Relaxed structures: SiGe

One point defect at a time was put into SiGe: Si vacancy (next to 3 Ge and 1 Si); Ge-on-Si antisite (next to 1 Ge and 3 Si); Ge vacancy (next to 4 Ge). The perfect cell has 24 atoms. Its lattice was held, and the atoms relaxed.

A neutral Si vacancy (next to 3 Ge and 1 Si) in SiGe (P3m1), 24-atom cell, relaxed in PBE (GPAW):
{"group": "P3m1", "cell": {"a": 7.94, "c": 9.716}, "sites": [["Ge", "1b", "1/3", "2/3", 0.1672], ["Ge", "1c", "2/3", "1/3", 0.0917], ["Ge", "1c", "2/3", "1/3", 0.831], ["Ge", "3d", 0.1632, 0.3264, 0.8166], ["Ge", "3d", 0.1651, 0.3303, 0.0757], ["Ge", "3d", 0.3278, 0.1639, 0.176], ["Si", "1a", 0, 0, 0.5313], ["Si", "1b", "1/3", "2/3", 0.4219], ["Si", "3d", 0.3249, 0.1624, 0.4298], ["Si", "3d", 0.5009, 0.0017, 0.4979], ["Si", "3d", 0.5012, 0.0024, 0.7417]]}

A neutral Ge-on-Si antisite (next to 1 Ge and 3 Si) in SiGe (P3m1), 24-atom cell, relaxed in PBE (GPAW):
{"group": "P3m1", "cell": {"a": 7.94, "c": 9.716}, "sites": [["Ge", "1a", 0, 0, 0.1679], ["Ge", "1a", 0, 0, 0.4228], ["Ge", "1b", "1/3", "2/3", 0.0844], ["Ge", "1b", "1/3", "2/3", 0.8291], ["Ge", "3d", 0.3339, 0.167, 0.8263], ["Ge", "3d", 0.3344, 0.1672, 0.0822], ["Ge", "3d", 0.5, 0.0001, 0.173], ["Si", "1c", "2/3", "1/3", 0.4998], ["Si", "1c", "2/3", "1/3", 0.743], ["Si", "3d", 0.0001, 0.5, 0.4231], ["Si", "3d", 0.1672, 0.3343, 0.7449], ["Si", "3d", 0.1691, 0.3382, 0.5016]]}

A neutral Ge vacancy (next to 4 Ge) in SiGe (P3m1), 24-atom cell, spin-polarized, relaxed in PBE (GPAW):
{"group": "P3m1", "cell": {"a": 7.94, "c": 9.716}, "sites": [["Ge", "1a", 0, 0, 0.8245], ["Ge", "1c", "2/3", "1/3", 0.1684], ["Ge", "3d", 0.0019, 0.5009, 0.8318], ["Ge", "3d", 0.0083, 0.5042, 0.0914], ["Ge", "3d", 0.1437, 0.2874, 0.1637], ["Si", "1b", "1/3", "2/3", 0.4919], ["Si", "1b", "1/3", "2/3", 0.7414], ["Si", "1c", "2/3", "1/3", 0.4246], ["Si", "3d", 0.1652, 0.3303, 0.4185], ["Si", "3d", 0.331, 0.1655, 0.5012], ["Si", "3d", 0.3361, 0.168, 0.7487]]}
